Crystal record: NiCd3O4 (Pmmm)

This crystal was derived from MgCd3O4 (Pmmm) by replacing Mg by Mn, then replacing Mn by Ni.

We optimised the atoms and lattice with plane-wave r2SCAN in our DFT code, keeping the symmetry. For comparison we relaxed it with the hybrid HSE06 (our DFT code) and PBEsol (our DFT code).

Computing times, on virtual CPUs of a shared AMD EPYC server
Method | k-points | One run
r2SCAN (our DFT code) | 6×6×5 | 88 s on 2 CPUs
PBEsol (our DFT code) | 6×6×5 | 1.8 min on 1 CPU
MS-PBEl (VASP) | 6×6×5 | not given
r2SCAN (our DFT code, second run) | 6×6×5 | 54 s on 2 CPUs
HSE06 (our DFT code) | 6×6×5 | 39 s on 16 CPUs
HSE12s (our DFT code) | 6×6×5 | 43 s on 16 CPUs
HSE06 (VASP) | 3×3×3 | not given
PBEsol+DMFT (w2dynamics) | 12×8×6 | not given
One run is the wall time to compute the 16-atom cell from scratch, at fixed geometry with those k-points, plus any analysis of its bands, orbitals and charges, which differs between methods. DMFT's k-points and times are for primitive cells, which can have fewer atoms, and one run covers its bands and all the iterations of its loop.

Bulk NiCd3O4 was computed with one antiparallel order, which can lower its symmetry. At its relaxed geometry under PBEsol, the parallel order ends about 105 meV per magnetic atom higher, and no other order was tried.

Method | Band gap (eV) | Formation energy (eV/atom) | Volume per atom (Å³) | Harmonic-mean electron mass (m_e)
r2SCAN | 0.23 | −1.152 | 12.08 | n/a
HSE06 | 1.13 | −1.077 | 12.09 | 0.197
PBEsol | 0.00 | −0.873 | 11.93 | n/a

The r2SCAN gap is so narrow that the bands may be crossed or inverted. The hybrid HSE12s in our DFT code disagrees on the band gap, giving 1.51 eV. Dynamical mean-field theory (PBEsol+DMFT in w2dynamics; U = 8.9 eV and J = 0.93 eV on Ni d; a static U of 8 eV on O p) describes the paramagnet at 600 K. Such results depend on U and J, and a gap is typically 0.6 eV off. The paramagnet is an insulator, whose gap is set by a wide band with few states. It has a gap of about 1.7 eV and unscreened d moments of up to 1.9 μB.

At 0 K, r2SCAN finds it unstable, with imaginary vibration at the zone centre (down to 102i cm⁻¹).

data_NiCd3O4
_symmetry_space_group_name_H-M 'Pmmm'
_symmetry_Int_Tables_number 47
_cell_length_a 3.227
_cell_length_b 4.585
_cell_length_c 6.533
_cell_angle_alpha 90
_cell_angle_beta 90
_cell_angle_gamma 90
loop_
_atom_site_label
_atom_site_fract_x
_atom_site_fract_y
_atom_site_fract_z
O1 0 0.5 0
O2 0 0.5 0.5
O3 0.5 0 0.2208
Ni1 0 0 0
Cd1 0 0 0.5
Cd2 0.5 0.5 0.2424

Cd has 6 O at 2.26 to 2.44 Å; Ni has 6 O at 2.16 to 2.29 Å.